Trigonal Zn3Pb4S3Se4 from first principles

Zn3Pb4S3Se4 was built from Mg3Pb4S3Se4 (R3m; itself made from PbSe by substitution) by replacing Mg by Zn.

Method
PBEsol: plane-wave DFT (VASP), gave the structure

Computing times, on virtual CPUs of a shared Intel Xeon server
Method | k-points | One run
PBEsol (VASP) | 7×7×7 | 2.8 min on 8 CPUs
r2SCAN (VASP) | 7×7×7 | 4 min on 16 CPUs
One run is the wall time to compute the 14-atom cell from scratch, at fixed geometry with those k-points, plus any analysis of its bands, orbitals and charges, which differs between methods.

A machine-learned potential finds that this structure, once disturbed, distorts and gains at least 98 meV per atom. The formation energy's elemental references include the S8 molecule.

Structure
The crystal is trigonal (R3m). Its primitive cell in extended XYZ format, in Å:
14
Lattice="-1.9703 0 -3.4126 -1.9703 0 3.4126 1.9703 24.1158 1.1375" pbc="T T T"
Zn -1.97 23.809 1.138
Zn -1.97 13.161 1.138
Zn 0 10.314 0
S 0 22.92 2.275
S 0 12.23 2.275
S -1.97 9.475 1.138
Se -1.97 18.961 1.138
Se 0 14.975 0
Se 0 5.52 0
Se -1.97 1.529 -1.138
Pb 0 20.695 0
Pb 0 16.732 2.275
Pb -1.97 7.254 -1.138
Pb -1.97 3.293 1.138

Properties
Property | PBEsol
Formation energy (eV/atom) | −0.446
Volume per atom (Å³) | 23.16

It has no band gap in PBEsol. The machine-learned potential SevenNet-0 has no result, as it relaxes the crystal to another structure.